Relaxed structures: FeGa

Films of FeGa with (110) faces were cut to different thicknesses. Each has the bulk's composition, and bare surfaces. The in-plane lattice was held at the bulk's, and all atoms relaxed.

The (110) surface of FeGa (Pm-3m), 6.1 Å film, spin-polarized, relaxed in r2SCAN (VASP):
6
Lattice="2.937 0 0 0 4.1536 0 0 0 17.061" pbc="T T F"
Ga 0 2.077 6.106
Fe 1.469 0 6.492
Ga 0 0 8.53
Fe 1.469 2.077 8.53
Fe 1.469 0 10.569
Ga 0 2.077 10.955

The (110) surface of FeGa (Pm-3m), 6.1 Å film, spin-polarized, relaxed in PBEsol (GPAW):
6
Lattice="2.8716 0 0 0 4.0611 0 0 0 17.061" pbc="T T F"
Ga 0 2.031 6.234
Fe 1.436 0 6.564
Ga 0 0 8.53
Fe 1.436 2.031 8.53
Fe 1.436 0 10.497
Ga 0 2.031 10.826

The (110) surface of FeGa (Pm-3m), 8.1 Å film, spin-polarized, relaxed in r2SCAN (VASP):
8
Lattice="2.937 0 0 0 4.1536 0 0 0 19.0914" pbc="T T F"
Ga 0 2.077 5.92
Fe 1.469 0 6.55
Fe 1.469 2.077 8.106
Ga 0 0 8.7
Ga 0 2.077 10.391
Fe 1.469 0 10.985
Fe 1.469 2.077 12.542
Ga 0 0 13.172

The (110) surface of FeGa (Pm-3m), 8.1 Å film, spin-polarized, relaxed in PBEsol (GPAW):
8
Lattice="2.8716 0 0 0 4.0611 0 0 0 19.0914" pbc="T T F"
Ga 0 2.031 6.058
Fe 1.436 0 6.601
Fe 1.436 2.031 8.178
Ga 0 0 8.689
Ga 0 2.031 10.403
Fe 1.436 0 10.914
Fe 1.436 2.031 12.49
Ga 0 0 13.034

The (110) surface of FeGa (Pm-3m), 10.2 Å film, spin-polarized, relaxed in r2SCAN (VASP):
10
Lattice="2.937 0 0 0 4.1536 0 0 0 21.1219" pbc="T T F"
Ga 0 2.077 5.932
Fe 1.469 0 6.493
Fe 1.469 2.077 8.222
Ga 0 0 8.574
Fe 1.469 0 10.561
Ga 0 2.077 10.561
Ga 0 0 12.548
Fe 1.469 2.077 12.9
Fe 1.469 0 14.629
Ga 0 2.077 15.19

The (110) surface of FeGa (Pm-3m), 10.2 Å film, spin-polarized, relaxed in PBEsol (GPAW):
10
Lattice="2.8716 0 0 0 4.0611 0 0 0 21.1219" pbc="T T F"
Ga 0 2.031 6.165
Fe 1.436 0 6.608
Fe 1.436 2.031 8.328
Ga 0 0 8.601
Fe 1.436 0 10.561
Ga 0 2.031 10.561
Ga 0 0 12.521
Fe 1.436 2.031 12.794
Fe 1.436 0 14.514
Ga 0 2.031 14.957
